Crystal record: Ir2InAl (P4/mmm)

This crystal was built from Ir2ZnGa (P4/mmm) by replacing Zn by In, then replacing Ga by Al.

How was it computed?
The geometry is from r2SCAN (our DFT code, 500 eV cutoff) under symmetry constraints. Single-point runs followed with RPA@r2SCAN (VASP). Values from the hybrid HSE06 (our DFT code) and PBEsol (our DFT code) follow a separate relaxation.

Computing times, on virtual CPUs of a shared AMD EPYC server
Method | k-points | One run
r2SCAN (our DFT code) | 14×14×6 | 33 s on 1 CPU
r2SCAN (VASP) | 14×14×6 | not given
PBEsol (our DFT code) | 14×14×6 | 24 s on 1 CPU
MS2 (GPAW) | 14×14×6 | not given
MS-PBEl (VASP) | 14×14×6 | not given
HSE06 (our DFT code) | 11×11×5 | 24 s on 4 CPUs
RPA@r2SCAN (VASP) | n/a | not given
One run is the wall time to compute the 4-atom cell from scratch, at fixed geometry with those k-points, plus any analysis of its bands, orbitals and charges, which differs between methods. The RPA's time for a cell covers about twenty starts of its program, on the primitive cell and several k-meshes, which count as one run.

The RPA's numerical error is about 5 meV per atom in a crystal with a clear gap and 15 in one without, or at times three times that, so it doesn't resolve smaller differences. HSE06 tends to make a metal's bands too wide and its moments too large, so a GGA is often nearer to measurement. The density of states is a broadened average over interpolated bands, and can be 20% or more from the value at the Fermi level itself.

What does the calculation predict?
Property | Method and value
Formation energy (eV/atom) | r2SCAN gives −0.579, HSE06 gives −0.681, PBEsol gives −0.484, RPA@r2SCAN gives −0.559
Volume per atom (Å³) | r2SCAN gives 15.11, HSE06 gives 14.99, PBEsol gives 14.98
Bulk modulus (GPa) | HSE06 gives 223, PBEsol gives 219
Density of states at E_F (states/eV per atom) | r2SCAN gives 0.31, HSE06 gives 0.26, PBEsol gives 0.33
Shear modulus (GPa) | HSE06 gives 99, PBEsol gives 91
Debye temperature from elasticity (K) | HSE06 gives 352, PBEsol gives 337
Highest phonon at Γ (cm⁻¹) | r2SCAN gives 360, HSE06 gives 370, PBEsol gives 357

It has no band gap in r2SCAN, and the states at the Fermi level are mainly Ir d. It has none in HSE06 either.

What is known of its stability?
At 0 K, r2SCAN finds no imaginary vibration at the zone centre.

Where are the atoms?
Tetragonal, P4/mmm (No. 123), with a = 2.983 Å, c = 6.792 Å
In 1c (1/2, 1/2, 0)
Al 1d (1/2, 1/2, 1/2)
Ir 2g (0, 0, 0.279)